Relaxed structures: MnNi5

Films of MnNi5 with (10-10) faces were cut to different thicknesses. Each has the bulk's composition, and bare surfaces. Indices refer to the conventional cell of the ordered crystal (P-62m). On the hexagonal axes of the simpler crystal in which Mn and Ni aren't told apart, (10-10) is of the type {11-20}. The in-plane lattice was held at the bulk's, and all atoms relaxed.

MnNi5 (P-62m), spin-polarized, relaxed in r2SCAN:
{"group": "P-62m", "cell": {"a": 4.343, "c": 4.038}, "sites": [["Mn", "1a", 0, 0, 0], ["Ni", "2c", "1/3", "2/3", 0], ["Ni", "3g", 0, 0.3465, 0.5]]}

The (10-10) surface of MnNi5 (P-62m), 3.7 Å film, spin-polarized, relaxed in r2SCAN:
6
Lattice="4.3431 0 0 0 4.0381 0 0 0 15.527" pbc="T T F"
Ni 4.285 0 6.596
Ni 2.961 2.019 6.587
Mn 2.138 0 7.763
Ni 0.743 2.019 7.763
Ni 4.285 0 8.931
Ni 2.961 2.019 8.94

The (10-10) surface of MnNi5 (P-62m), 3.7 Å film, spin-polarized, relaxed in PBEsol:
6
Lattice="4.283 0 0 0 4.0228 0 0 0 15.527" pbc="T T F"
Ni 4.259 0 6.605
Ni 2.882 2.011 6.596
Mn 2.133 0 7.763
Ni 0.717 2.011 7.763
Ni 4.259 0 8.922
Ni 2.882 2.011 8.931

The (10-10) surface of MnNi5 (P-62m), 7.4 Å film, spin-polarized, relaxed in r2SCAN:
12
Lattice="4.3431 0 0 0 4.0381 0 0 0 19.2355" pbc="T T F"
Ni 4.338 0 6.56
Ni 2.889 2.019 6.559
Mn 2.179 0 7.73
Ni 0.685 2.019 7.675
Ni 0.012 0 8.972
Ni 2.926 2.019 9.039
Ni 0.754 2.019 10.197
Ni 2.184 0 10.264
Mn 0.008 0 11.505
Ni 2.856 2.019 11.561
Ni 2.167 0 12.676
Ni 0.718 2.019 12.677

The (10-10) surface of MnNi5 (P-62m), 7.4 Å film, spin-polarized, relaxed in PBEsol:
12
Lattice="4.283 0 0 0 4.0228 0 0 0 19.2355" pbc="T T F"
Ni 4.281 0 6.589
Ni 2.863 2.011 6.6
Mn 2.148 0 7.737
Ni 0.687 2.011 7.727
Ni 0.006 0 8.993
Ni 2.864 2.011 9.034
Ni 2.148 0 10.243
Ni 0.722 2.011 10.201
Mn 0.007 0 11.498
Ni 2.828 2.011 11.509
Ni 2.14 0 12.647
Ni 0.722 2.011 12.635

The (10-10) surface of MnNi5 (P-62m), 11.1 Å film, spin-polarized, relaxed in r2SCAN:
18
Lattice="4.3431 0 0 0 4.0381 0 0 0 22.9441" pbc="T T F"
Ni 4.338 0 6.529
Ni 2.882 2.019 6.518
Ni 0.679 2.019 7.636
Mn 2.177 0 7.711
Ni 0.006 0 8.942
Ni 2.923 2.019 9.004
Ni 2.184 0 10.211
Ni 0.759 2.019 10.158
Mn 0.009 0 11.472
Ni 2.839 2.019 11.472
Ni 2.184 0 12.733
Ni 0.759 2.019 12.786
Ni 2.923 2.019 13.94
Ni 0.006 0 14.002
Mn 2.177 0 15.233
Ni 0.679 2.019 15.308
Ni 4.338 0 16.415
Ni 2.882 2.019 16.426

The (10-10) surface of MnNi5 (P-62m), 11.1 Å film, spin-polarized, relaxed in PBEsol:
18
Lattice="4.283 0 0 0 4.0228 0 0 0 22.9441" pbc="T T F"
Ni 4.278 0 6.592
Ni 2.866 2.011 6.595
Mn 2.147 0 7.742
Ni 0.687 2.011 7.725
Ni 0.005 0 8.997
Ni 2.866 2.011 9.032
Ni 2.143 0 10.234
Ni 0.729 2.011 10.207
Mn 0 0 11.472
Ni 2.823 2.011 11.472
Ni 2.143 0 12.71
Ni 0.729 2.011 12.737
Ni 0.005 0 13.947
Ni 2.866 2.011 13.912
Mn 2.147 0 15.202
Ni 0.687 2.011 15.219
Ni 2.866 2.011 16.349
Ni 4.278 0 16.352

The (10-10) surface of MnNi5 (P-62m), 14.8 Å film, spin-polarized, relaxed in r2SCAN:
24
Lattice="4.3431 0 0 0 4.0381 0 0 0 26.6526" pbc="T T F"
Ni 4.336 0 6.5
Ni 2.878 2.019 6.488
Ni 0.675 2.019 7.609
Mn 2.177 0 7.687
Ni 0.006 0 8.914
Ni 2.923 2.019 8.977
Ni 0.758 2.019 10.129
Ni 2.182 0 10.187
Mn 0.007 0 11.448
Ni 2.839 2.019 11.444
Ni 2.177 0 12.703
Ni 0.757 2.019 12.746
Ni 0.006 0 13.95
Ni 2.928 2.019 13.907
Mn 2.178 0 15.204
Ni 0.668 2.019 15.209
Ni 0.01 0 16.466
Ni 2.93 2.019 16.524
Ni 2.178 0 17.739
Ni 0.751 2.019 17.675
Mn 0.006 0 18.966
Ni 2.846 2.019 19.044
Ni 2.165 0 20.152
Ni 0.706 2.019 20.165

The (10-10) surface of MnNi5 (P-62m), 14.8 Å film, spin-polarized, relaxed in PBEsol:
24
Lattice="4.283 0 0 0 4.0228 0 0 0 26.6526" pbc="T T F"
Ni 4.278 0 6.596
Ni 2.867 2.011 6.597
Mn 2.146 0 7.744
Ni 0.688 2.011 7.728
Ni 0.006 0 9
Ni 2.867 2.011 9.034
Ni 2.143 0 10.235
Ni 0.729 2.011 10.208
Mn 4.282 0 11.474
Ni 2.824 2.011 11.472
Ni 2.14 0 12.712
Ni 0.729 2.011 12.734
Ni 4.282 0 13.941
Ni 2.871 2.011 13.919
Mn 2.141 0 15.179
Ni 0.683 2.011 15.181
Ni 0.001 0 16.418
Ni 2.871 2.011 16.445
Ni 0.725 2.011 17.618
Ni 2.147 0 17.653
Mn 0.004 0 18.908
Ni 2.829 2.011 18.925
Ni 2.136 0 20.056
Ni 0.725 2.011 20.056
